Orthorhombic Fe3NiB4 from first principles

The starting structure is that of FeB (Pnma), with 1/4 of the Fe replaced by Ni in one ordered arrangement.

Structure relaxed by PBEsol in the program VASP. Also run on that structure: SCAN (VASP). Relaxed separately: the machine-learned potential SevenNet-0.

Computing times, on virtual CPUs of a shared server
Method | k-points | One run
PBEsol (VASP) | 11×3×8 | 2.9 min on 12 CPUs
SCAN (VASP) | 11×3×8 | 17 min on 16 CPUs
SevenNet-0 | n/a | under 1 s on 1 CPU
One run is the wall time to compute the 16-atom cell from scratch, at fixed geometry with those k-points, plus any analysis of its bands, orbitals and charges, which differs between methods.

The density of states is a broadened average over interpolated bands, and can be 20% or more from the value at the Fermi level itself. Bulk Fe3NiB4 was computed with parallel spins. At its relaxed geometry under PBEsol, the lower of two antiparallel starts ends within 15 meV per magnetic atom, so the true order is left open.

Property | Method and value
Formation energy (eV/atom) | PBEsol gives −0.430, SevenNet-0 gives −0.385
Spin moment per atom (μB) | PBEsol gives 0.29, SCAN gives 0.53
Volume per atom (Å³) | PBEsol gives 7.71, SevenNet-0 gives 7.95
Bulk modulus (GPa) | SevenNet-0 gives 246
Density of states within 0.4 eV of E_F (states/eV per atom) | PBEsol gives 0.65, SCAN gives 0.58

It has no band gap in PBEsol, and the states at the Fermi level are mainly Fe d.

At 0 K, SevenNet-0 finds no imaginary vibration in a supercell of 64 atoms.

data_Fe3NiB4
_symmetry_space_group_name_H-M 'Pmn21'
_symmetry_Int_Tables_number 31
_cell_length_a 2.945
_cell_length_b 10.612
_cell_length_c 3.949
_cell_angle_alpha 90
_cell_angle_beta 90
_cell_angle_gamma 90
loop_
_atom_site_label
_atom_site_fract_x
_atom_site_fract_y
_atom_site_fract_z
B1 0 0.8571 0.88
B2 0 0.6057 0.6154
B3 0 0.3593 0.8773
B4 0 0.1092 0.6259
Fe1 0 0.7876 0.3771
Fe2 0 0.5351 0.1171
Fe3 0 0.0352 0.1295
Ni1 0 0.2878 0.3777